Relaxed structures: CdAl2Se4

In CdAl2Se4, one Cd atom in 4 was replaced by Ag or Hg. All runs used one cell of 28 atoms, in which the atoms and the lattice relaxed.

Hg substituting for Cd in CdAl2Se4 (I41/amd), 1 in 4, relaxed in PBEsol (VASP):
{"group": "P-4m2", "cell": {"a": 7.662, "c": 10.813}, "sites": [["Al", "4j", 0, 0.25, 0.3756], ["Al", "4k", 0.2509, 0.5, 0.1252], ["Cd", "1c", 0.5, 0.5, 0.5], ["Cd", "2g", 0, 0.5, 0.75], ["Hg", "1a", 0, 0, 0], ["Se", "4j", 0, 0.2228, 0.6118], ["Se", "4j", 0, 0.2786, 0.1393], ["Se", "4k", 0.2229, 0.5, 0.3619], ["Se", "4k", 0.277, 0.5, 0.8884]]}
